Computed properties of Ti8ZnCd (Cmmm)

This crystal was derived from Ti4Zn (I4/mmm) by replacing 50% of the Zn by Cd in an ordered pattern.

How was it computed?
The geometry is from r2SCAN (our DFT code, 500 eV cutoff) under symmetry constraints. Values from the hybrid HSE06 (our DFT code), PBEsol (our DFT code) and the machine-learned potential PET-MAD-S 1.6 follow a separate relaxation.

Computing times, on virtual CPUs of a shared AMD EPYC server
Method | k-points | One run
r2SCAN (our DFT code) | 8×8×8 | 2.4 min on 1 CPU
r2SCAN (VASP) | 8×8×8 | not given
PBEsol (our DFT code) | 8×8×8 | 1.7 min on 1 CPU
r2SCAN+SOC (our DFT code) | 8×8×8 | 1.8 min on 4 CPUs
HSE06 (our DFT code) | 8×8×8 | 2 min on 16 CPUs
PET-MAD-S 1.6 | n/a | under 1 s on 1 CPU
One run is the wall time to compute the 10-atom cell from scratch, at fixed geometry with those k-points, plus any analysis of its bands, orbitals and charges, which differs between methods.

HSE06 tends to make a metal's bands too wide and its moments too large, so a GGA is often nearer to measurement. The density of states is a broadened average over interpolated bands, and can be 20% or more from the value at the Fermi level itself.

Where are the atoms?
The crystal is orthorhombic (Cmmm). Its primitive cell in POSCAR format:
Ti8ZnCd
1.0
0 2.8748 -2.8748
0 -2.875 -2.875
-10.3962 -1.4375 -1.4375
Ti Cd Zn
8 1 1
Direct
0 0.8007 0.3986
0.5 0.3003 0.3995
0.5 0.6997 0.6005
0 0.1993 0.6014
0 0.6014 0.7973
0.5 0.1014 0.7973
0.5 0.8986 0.2027
0 0.3986 0.2027
0 0 0
0.5 0.5 0

What does the calculation predict?
Property | r2SCAN | HSE06 | PBEsol | PET-MAD-S 1.6
Formation energy (eV/atom) | −0.032 | −0.013 | −0.041 | −0.043
Volume per atom (Å³) | 17.18 | 17.23 | 16.58 | 17.36
Bulk modulus (GPa) | n/a | n/a | 111 | 98
Density of states within 0.4 eV of E_F (states/eV per atom) | 1.15 | 0.79 | 1.20 | n/a
Shear modulus (GPa) | n/a | n/a | 38 | 37
Debye temperature from elasticity (K) | n/a | n/a | 339 | 341

It has no band gap in r2SCAN, and the states at the Fermi level are mainly Ti d. It has none in HSE06 either.

What is known of its stability?
At 0 K, r2SCAN finds no imaginary vibration at the zone centre. Its r2SCAN energy of mixing from Ti4Zn and Ti4Cd in the I4/mmm structure is +16 meV/atom.